Relaxed structures: Al5P4As

In Al5P4As, one P atom in 12 (site 1 of 2) was replaced by S, Ge or Sb. All runs used one cell of 30 atoms, in which the atoms and the lattice relaxed.

Al5P4As (I-4m2), relaxed in PBEsol (GPAW):
{"group": "I-4m2", "cell": {"a": 3.902, "c": 27.584}, "sites": [["Al", "2a", 0, 0, 0], ["Al", "4e", 0, 0, 0.1971], ["Al", "4e", 0, 0, 0.4015], ["As", "2d", 0, 0.5, 0.75], ["P", "4f", 0, 0.5, 0.1478], ["P", "4f", 0, 0.5, 0.5492]]}

S substituting for P (site 1 of 2) in Al5P4As (I-4m2), 1 in 12, relaxed in PBEsol (GPAW):
30
Lattice="3.8824 3.8815 0 3.9129 -7.7935 0 1.9412 1.9407 -13.7749" pbc="T T T"
Al 5.844 -1.961 -13.77
P 3.885 -1.96 -12.415
P 7.803 -1.962 -12.415
P 3.887 1.936 -12.401
Al 7.745 -3.901 -11.097
Al 3.943 -0.022 -11.097
Al 7.785 -0.02 -11.069
P 5.851 -3.912 -9.703
P 5.836 -0.01 -9.703
S 5.829 3.876 -9.707
Al 5.84 -5.81 -8.317
Al 5.844 -1.961 -8.345
Al 5.847 1.888 -8.317
As 7.783 -1.981 -6.889
As 3.905 -1.941 -6.889
As 3.887 1.936 -6.904
Al 3.903 -3.902 -5.429
Al 7.79 -3.916 -5.411
Al 3.898 -0.006 -5.411
P 5.844 -3.907 -4.075
P 1.946 -0.005 -4.072
P 5.844 -0.016 -4.075
Al 5.852 -5.849 -2.714
Al 1.954 -1.955 -2.714
Al 5.844 -1.961 -2.716
P 3.907 -5.842 -1.354
P 3.899 -1.962 -1.354
P 3.887 1.936 -1.352
Al 3.915 -7.785 -0.01
Al 3.89 -0.019 -0.01

Ge substituting for P (site 1 of 2) in Al5P4As (I-4m2), 1 in 12, relaxed in PBEsol (GPAW):
30
Lattice="3.9077 3.9123 0 3.8873 -7.8041 0 1.9539 1.9561 -13.9338" pbc="T T T"
P 3.912 -1.96 -12.588
P 7.784 -1.925 -12.588
P 3.904 1.96 -12.622
Al 7.764 -3.9 -11.249
Al 3.932 0.015 -11.249
Al 7.802 0.014 -11.196
P 5.838 -3.883 -9.818
P 5.858 -0.002 -9.818
Ge 5.858 3.916 -9.803
Al 5.855 -5.802 -8.397
Al 5.848 -1.943 -8.449
Al 5.841 1.917 -8.397
As 3.91 -1.962 -6.946
As 7.786 -1.923 -6.946
As 3.904 1.96 -6.905
Al 3.894 -3.899 -5.456
Al 7.804 -3.876 -5.467
Al 3.892 -0.009 -5.467
P 5.85 -3.897 -4.103
P 1.95 0.003 -4.1
P 5.846 0.012 -4.103
Al 1.942 -1.946 -2.74
Al 5.848 -1.943 -2.739
Al 1.959 1.953 -2.74
P 3.894 -5.856 -1.384
P 3.894 -1.941 -1.384
P 3.904 1.96 -1.383
Al 3.894 -3.899 -0.029
Al 7.783 -3.899 -0.019
Al 3.912 0.014 -0.019

Sb substituting for P (site 1 of 2) in Al5P4As (I-4m2), 1 in 12, relaxed in PBEsol (GPAW):
30
Lattice="3.9325 3.9332 0 3.9311 -7.865 0 1.9663 1.9666 -13.894" pbc="T T T"
P 3.957 -1.994 -12.578
P 7.839 -1.938 -12.578
P 3.932 1.967 -12.612
Al 7.723 -3.929 -11.279
Al 4.073 -0.002 -11.279
Al 7.864 0.001 -11.164
P 5.865 -3.899 -9.793
P 5.93 -0.033 -9.793
Sb 5.899 3.933 -9.772
Al 5.898 -1.966 -8.423
Al 5.895 -5.739 -8.29
Al 5.901 1.807 -8.29
As 3.967 -1.993 -6.898
As 7.828 -1.939 -6.898
As 3.932 1.967 -6.857
Al 3.932 -3.932 -5.419
Al 3.915 -0.018 -5.441
Al 3.95 3.951 -5.441
P 5.909 -3.937 -4.086
P 1.966 0 -4.082
P 5.887 0.005 -4.086
Al 1.96 -1.962 -2.736
Al 5.898 -1.966 -2.737
Al 1.972 1.962 -2.736
P 3.936 -5.909 -1.39
P 3.927 -1.955 -1.39
P 3.932 1.967 -1.39
Al 3.932 -3.932 -0.059
Al 3.947 0.016 -0.036
Al 3.917 3.918 -0.036
